LuHf3Pd4 (Cm)

This crystal was modelled from YPd (Cmcm) by replacing Y by Lu, then replacing 75% of the Lu by Hf in an ordered pattern.

Method
Structure relaxed by r2SCAN in a DFT program. Relaxed separately: the hybrid HSE06, PBEsol and the machine-learned potential MACE-MPA-0.

Computing times, on virtual CPUs of a shared AMD EPYC server
Method | k-points | One run
r2SCAN | 10×10×10 | 4.2 min on 2 CPUs
PBEsol | 10×10×10 | 2.9 min on 2 CPUs
r2SCAN+SOC | 10×10×10 | 3.4 min on 12 CPUs
HSE06 | 8×8×8 | 1.8 min on 16 CPUs
MACE-MPA-0 | n/a | under 1 s on 1 CPU
One run is the wall time to compute the 8-atom cell from scratch, at fixed geometry with those k-points, plus any analysis of its bands, orbitals and charges, which differs between methods.

HSE06 tends to make a metal's bands too wide and its moments too large, so a GGA is often nearer to measurement. The density of states is a broadened average over interpolated bands, and can be 20% or more from the value at the Fermi level itself.

Structure
Monoclinic, Cm (No. 8), with a = 6.757 Å, b = 8.778 Å, c = 5.397 Å, β = 108.6°
Hf 4b (0.446, 0.262, 0.281), 2a (0.305, 0, 0.713)
Lu 2a (0.801, 0, 0.717)
Pd 4b (0.081, 0.247, 0.824), 2a (0.193, 0, 0.186), 2a (0.646, 0, 0.172)

Properties
Property | Method and value
Formation energy (eV/atom) | r2SCAN gives −0.743, HSE06 gives −0.837, PBEsol gives −0.722, MACE-MPA-0 gives −0.730
Volume per atom (Å³) | r2SCAN gives 18.96, HSE06 gives 19.12, PBEsol gives 18.55, MACE-MPA-0 gives 19.28
Density of states within 0.4 eV of E_F (states/eV per atom) | r2SCAN gives 0.62, HSE06 gives 0.51, PBEsol gives 0.68

It has no band gap in r2SCAN. It has none in HSE06 either.

Stability
At 0 K, MACE-MPA-0 finds it unstable, with imaginary vibration at the zone centre (down to 38i cm⁻¹). Its r2SCAN energy of mixing from LuPd and HfPd in the Cmcm structure is +15 meV/atom.